Relaxed structures: GeSeTe

In GeSeTe, every Ge atom was replaced by Zr, Sn or Hf. Each began in the structure of GeSeTe, and the atoms and the lattice relaxed within its symmetry.

GeSeTe (I212121), relaxed in HSE06 (VASP):
{"group": "I2_12_12_1", "cell": {"a": 6.085, "b": 6.453, "c": 9.959}, "sites": [["Ge", "4c", 0, 0.25, 0.3789], ["Se", "4b", 0.25, 0.0358, 0.5], ["Te", "4a", 0.2454, 0.5, 0.75]]}

GeSeTe (I212121), relaxed in r2SCAN (VASP):
{"group": "I2_12_12_1", "cell": {"a": 6.058, "b": 6.385, "c": 9.975}, "sites": [["Ge", "4c", 0, 0.25, 0.3791], ["Se", "4b", 0.25, 0.0306, 0.5], ["Te", "4a", 0.2402, 0.5, 0.75]]}

ZrSeTe (I212121), relaxed in HSE06 (VASP):
{"group": "I2_12_12_1", "cell": {"a": 6.332, "b": 6.478, "c": 11.369}, "sites": [["Se", "4b", 0.25, 0.0259, 0.5], ["Te", "4a", 0.2419, 0.5, 0.75], ["Zr", "4c", 0, 0.25, 0.3825]]}

ZrSeTe (I212121), relaxed in PBEsol (GPAW):
{"group": "I2_12_12_1", "cell": {"a": 5.975, "b": 6.101, "c": 11.137}, "sites": [["Se", "4a", 0.2408, 0, 0.75], ["Te", "4b", 0.25, 0.4662, 0], ["Zr", "4c", 0, 0.25, 0.3653]]}

ZrSeTe (I212121), relaxed in r2SCAN (VASP):
{"group": "I2_12_12_1", "cell": {"a": 6.278, "b": 6.342, "c": 11.47}, "sites": [["Se", "4b", 0.25, 0.0169, 0.5], ["Te", "4a", 0.2356, 0.5, 0.75], ["Zr", "4c", 0, 0.25, 0.3831]]}

SnSeTe (I212121), relaxed in HSE06 (VASP):
{"group": "I2_12_12_1", "cell": {"a": 6.271, "b": 6.619, "c": 10.803}, "sites": [["Se", "4b", 0.25, 0.0196, 0.5], ["Sn", "4c", 0, 0.25, 0.3781], ["Te", "4a", 0.2284, 0.5, 0.75]]}

SnSeTe (I212121), relaxed in PBEsol (GPAW) (doubtful: it relaxed to a cell whose proportions differ from the given one's by over 8%):
{"group": "I2_12_12_1", "cell": {"a": 5.895, "b": 6.103, "c": 11.133}, "sites": [["Se", "4b", 0.25, 0.0128, 0], ["Sn", "4c", 0, 0.25, 0.3784], ["Te", "4a", 0.1953, 0.5, 0.75]]}

SnSeTe (I212121), relaxed in r2SCAN (VASP):
{"group": "I2_12_12_1", "cell": {"a": 6.215, "b": 6.503, "c": 10.887}, "sites": [["Se", "4b", 0.25, 0.0114, 0.5], ["Sn", "4c", 0, 0.25, 0.3785], ["Te", "4a", 0.2207, 0.5, 0.75]]}

HfSeTe (I212121), relaxed in HSE06 (VASP):
{"group": "I2_12_12_1", "cell": {"a": 6.316, "b": 6.519, "c": 11.217}, "sites": [["Hf", "4c", 0, 0.25, 0.3823], ["Se", "4b", 0.25, 0.0305, 0.5], ["Te", "4a", 0.2457, 0.5, 0.75]]}

HfSeTe (I212121), relaxed in PBEsol (GPAW):
{"group": "I2_12_12_1", "cell": {"a": 6.091, "b": 6.101, "c": 11.038}, "sites": [["Hf", "4c", 0, 0.25, 0.3661], ["Se", "4a", 0.2491, 0, 0.75], ["Te", "4b", 0.25, 0.4715, 0]]}

HfSeTe (I212121), relaxed in r2SCAN (VASP):
{"group": "I2_12_12_1", "cell": {"a": 6.251, "b": 6.384, "c": 11.302}, "sites": [["Hf", "4c", 0, 0.25, 0.3828], ["Se", "4b", 0.25, 0.0226, 0.5], ["Te", "4a", 0.2397, 0.5, 0.75]]}

SnSeTe (I212121), held on the lattice of GeSeTe, relaxed in HSE06 (VASP):
{"group": "I2_12_12_1", "cell": {"a": 6.086, "b": 6.458, "c": 9.942}, "sites": [["Se", "4b", 0.25, 0.0005, 0.5], ["Sn", "4c", 0, 0.25, 0.3761], ["Te", "4a", 0.2051, 0.5, 0.75]]}

SnSeTe (I212121), held on the lattice of GeSeTe, relaxed in PBEsol (GPAW) (doubtful: it relaxed to a cell whose proportions differ from the given one's by over 8%):
{"group": "I2_12_12_1", "cell": {"a": 5.801, "b": 6.074, "c": 10.163}, "sites": [["Se", "4b", 0.25, 0.0263, 0], ["Sn", "4c", 0, 0.25, 0.376], ["Te", "4a", 0.1756, 0.5, 0.75]]}

SnSeTe (I212121), held on the lattice of GeSeTe, relaxed in r2SCAN (VASP):
{"group": "I2_12_12_1", "cell": {"a": 6.058, "b": 6.385, "c": 9.977}, "sites": [["Se", "4b", 0.25, 0.0056, 0], ["Sn", "4c", 0, 0.25, 0.3764], ["Te", "4a", 0.1999, 0.5, 0.75]]}
